Relaxed structures: TaNb2VC2

Films of TaNb2VC2 with (11-20) faces were cut to different thicknesses. Each has the bulk's composition, and bare surfaces. The in-plane lattice was held at the bulk's, and all atoms relaxed.

TaNb2VC2 (P3m1), relaxed in r2SCAN:
{"group": "P3m1", "cell": {"a": 3.08, "c": 9.685}, "sites": [["C", "1b", "1/3", "2/3", 0.5039], ["C", "1b", "1/3", "2/3", 0.9873], ["Nb", "1c", "2/3", "1/3", 0.12], ["Nb", "1c", "2/3", "1/3", 0.6355], ["Ta", "1a", 0, 0, 0.3749], ["V", "1a", 0, 0, 0.8785]]}

TaNb2VC2 (P3m1), relaxed in PBEsol:
{"group": "P3m1", "cell": {"a": 3.059, "c": 9.638}, "sites": [["C", "1b", "1/3", "2/3", 0.5044], ["C", "1b", "1/3", "2/3", 0.9872], ["Nb", "1c", "2/3", "1/3", 0.1192], ["Nb", "1c", "2/3", "1/3", 0.6354], ["Ta", "1a", 0, 0, 0.375], ["V", "1a", 0, 0, 0.8787]]}

The (11-20) surface of TaNb2VC2 (P3m1), 4.6 Å film, relaxed in r2SCAN:
18
Lattice="9.6852 0 0 0 5.3347 0 0 0 16.0621" pbc="T T F"
C 4.832 0.811 6.523
Nb 3.669 4.443 6.549
Nb 8.616 4.616 6.511
C 0.1 0.963 6.593
Ta 5.924 2.546 6.575
V 1.162 2.591 6.845
V 1.195 0.023 8.031
Nb 3.518 1.716 8.031
Nb 8.394 1.884 8.031
C 4.791 3.518 8.031
C 9.66 3.696 8.031
Ta 6.161 5.234 8.031
V 1.162 2.591 9.217
C 4.832 0.811 9.54
C 0.1 0.963 9.469
Ta 5.924 2.546 9.487
Nb 3.669 4.443 9.513
Nb 8.616 4.616 9.551

The (11-20) surface of TaNb2VC2 (P3m1), 4.6 Å film, relaxed in PBEsol:
18
Lattice="9.6388 0 0 0 5.2986 0 0 0 16.0621" pbc="T T F"
C 4.812 0.864 6.533
C 0.085 0.901 6.577
Ta 5.909 2.599 6.595
Nb 3.585 4.501 6.59
Nb 8.616 4.481 6.55
V 1.139 2.507 6.777
V 1.211 0.01 8.031
Nb 3.494 1.777 8.031
Nb 8.371 1.809 8.031
C 0.081 3.575 8.031
C 4.74 3.562 8.031
Ta 6.101 5.246 8.031
V 1.139 2.507 9.286
C 0.085 0.901 9.485
C 4.812 0.864 9.529
Ta 5.909 2.599 9.467
Nb 3.585 4.501 9.472
Nb 8.616 4.481 9.512

The (11-20) surface of TaNb2VC2 (P3m1), 6.1 Å film, relaxed in r2SCAN:
24
Lattice="9.6852 0 0 0 5.3347 0 0 0 17.5931" pbc="T T F"
C 4.815 0.888 6.517
Ta 5.943 2.622 6.527
Nb 3.599 4.547 6.533
Nb 8.655 4.491 6.527
C 0.152 0.89 6.572
V 1.155 2.521 6.759
Nb 3.549 1.799 8.036
Nb 8.46 1.816 7.964
C 4.814 3.557 8.026
Ta 6.077 5.302 7.974
C 0.062 3.586 8.065
V 1.145 5.324 8.063
C 0.062 0.919 9.528
V 1.145 2.657 9.531
C 4.814 0.889 9.567
Ta 6.077 2.635 9.619
Nb 3.549 4.466 9.557
Nb 8.46 4.483 9.629
V 1.155 5.188 10.834
C 0.152 3.558 11.021
Nb 8.655 1.824 11.066
Nb 3.599 1.879 11.061
C 4.815 3.556 11.076
Ta 5.943 5.289 11.066

The (11-20) surface of TaNb2VC2 (P3m1), 6.1 Å film, relaxed in PBEsol:
24
Lattice="9.6388 0 0 0 5.2986 0 0 0 17.5931" pbc="T T F"
C 4.78 0.888 6.522
C 0.15 0.881 6.581
Ta 5.941 2.595 6.556
Nb 3.568 4.512 6.564
Nb 8.597 4.474 6.556
V 1.165 2.501 6.78
Nb 3.528 1.783 8.041
Nb 8.428 1.799 7.979
C 4.784 3.529 8.029
Ta 6.036 5.272 7.986
C 0.068 3.562 8.066
V 1.149 5.294 8.07
C 0.068 0.912 9.527
V 1.149 2.645 9.523
C 4.784 0.88 9.564
Ta 6.036 2.623 9.607
Nb 3.528 4.433 9.552
Nb 8.428 4.448 9.614
V 1.165 5.15 10.814
Nb 8.597 1.825 11.037
Nb 3.568 1.863 11.029
C 0.15 3.531 11.012
Ta 5.941 5.244 11.038
C 4.78 3.537 11.071

The (11-20) surface of TaNb2VC2 (P3m1), 7.7 Å film, relaxed in r2SCAN:
30
Lattice="9.6852 0 0 0 5.3347 0 0 0 19.1242" pbc="T T F"
C 4.794 0.887 6.516
Ta 5.936 2.614 6.518
Nb 3.624 4.497 6.514
Nb 8.677 4.503 6.531
C 0.175 0.888 6.624
V 1.152 2.577 6.752
Nb 3.498 1.782 7.996
Nb 8.449 1.825 7.965
C 4.797 3.545 8.003
Ta 6.086 5.294 7.951
V 1.206 0.007 8.065
C 0.091 3.597 8.06
C 0.071 0.922 9.562
C 4.82 0.859 9.562
Ta 6.007 2.637 9.562
V 1.107 2.658 9.562
Nb 3.579 4.434 9.562
Nb 8.516 4.476 9.562
V 1.206 0.007 11.059
Nb 3.498 1.782 11.128
C 4.797 3.545 11.121
C 0.091 3.597 11.064
Nb 8.449 1.825 11.159
Ta 6.086 5.294 11.173
V 1.152 2.577 12.372
C 0.175 0.888 12.5
C 4.794 0.887 12.608
Ta 5.936 2.614 12.606
Nb 3.624 4.497 12.61
Nb 8.677 4.503 12.594

The (11-20) surface of TaNb2VC2 (P3m1), 7.7 Å film, relaxed in PBEsol:
30
Lattice="9.6388 0 0 0 5.2986 0 0 0 19.1242" pbc="T T F"
C 4.771 0.882 6.528
Ta 5.925 2.599 6.544
C 0.168 0.883 6.633
Nb 3.58 4.476 6.552
Nb 8.626 4.469 6.555
V 1.161 2.552 6.769
Nb 3.489 1.772 8.007
Nb 8.416 1.806 7.984
C 4.769 3.527 8.008
Ta 6.052 5.265 7.965
V 1.2 0.002 8.074
C 0.094 3.562 8.066
C 0.068 0.915 9.562
C 4.793 0.86 9.562
V 1.107 2.643 9.562
Ta 5.977 2.633 9.562
Nb 3.559 4.403 9.562
Nb 8.481 4.437 9.562
V 1.2 0.002 11.05
Nb 3.489 1.772 11.117
Nb 8.416 1.806 11.14
C 4.769 3.527 11.116
C 0.094 3.562 11.058
Ta 6.052 5.265 11.159
V 1.161 2.552 12.355
C 0.168 0.883 12.491
C 4.771 0.882 12.596
Ta 5.925 2.599 12.58
Nb 3.58 4.476 12.572
Nb 8.626 4.469 12.569

The (11-20) surface of TaNb2VC2 (P3m1), 9.2 Å film, relaxed in r2SCAN:
36
Lattice="9.6852 0 0 0 5.3347 0 0 0 20.6552" pbc="T T F"
C 4.79 0.888 6.502
Ta 5.946 2.614 6.521
Nb 3.616 4.483 6.519
Nb 8.694 4.492 6.535
C 0.18 0.897 6.62
V 1.155 2.586 6.764
Ta 6.083 5.29 7.935
Nb 3.509 1.771 7.987
Nb 8.457 1.825 7.96
C 4.8 3.535 8.013
V 1.212 0.016 8.072
C 0.103 3.596 8.091
C 4.806 0.863 9.537
Ta 6.025 2.642 9.549
Nb 3.545 4.428 9.532
C 0.083 0.923 9.564
V 1.137 2.68 9.573
Nb 8.499 4.483 9.552
V 1.137 0.012 11.082
Nb 3.545 1.76 11.124
Nb 8.499 1.816 11.103
C 4.806 3.53 11.118
C 0.083 3.59 11.091
Ta 6.025 5.31 11.107
C 0.103 0.929 12.564
C 4.8 0.867 12.643
V 1.212 2.683 12.583
Ta 6.083 2.622 12.72
Nb 3.509 4.438 12.668
Nb 8.457 4.493 12.696
V 1.155 5.254 13.891
C 0.18 3.565 14.035
Nb 3.616 1.816 14.136
Nb 8.694 1.825 14.12
Ta 5.946 5.281 14.135
C 4.79 3.556 14.154

The (11-20) surface of TaNb2VC2 (P3m1), 9.2 Å film, relaxed in PBEsol:
36
Lattice="9.6388 0 0 0 5.2986 0 0 0 20.6552" pbc="T T F"
C 4.765 0.883 6.515
C 0.177 0.889 6.63
Ta 5.934 2.596 6.556
Nb 3.568 4.469 6.569
Nb 8.649 4.464 6.567
V 1.163 2.557 6.788
Nb 3.498 1.764 8.006
Nb 8.429 1.806 7.982
C 4.769 3.518 8.025
Ta 6.048 5.258 7.953
V 1.203 0.013 8.091
C 0.108 3.564 8.102
C 4.78 0.86 9.536
Ta 5.994 2.631 9.549
Nb 3.531 4.399 9.54
C 0.08 0.914 9.562
V 1.129 2.656 9.577
Nb 8.466 4.446 9.555
V 1.129 0.007 11.078
Nb 3.531 1.75 11.115
Nb 8.466 1.797 11.1
C 4.78 3.509 11.119
C 0.08 3.563 11.093
Ta 5.994 5.281 11.106
C 0.108 0.914 12.554
C 4.769 0.869 12.63
V 1.203 2.662 12.564
Nb 3.498 4.414 12.649
Ta 6.048 2.609 12.702
Nb 8.429 4.455 12.673
V 1.163 5.206 13.867
C 0.177 3.538 14.025
Nb 3.568 1.82 14.086
Nb 8.649 1.814 14.088
C 4.765 3.532 14.141
Ta 5.934 5.246 14.099
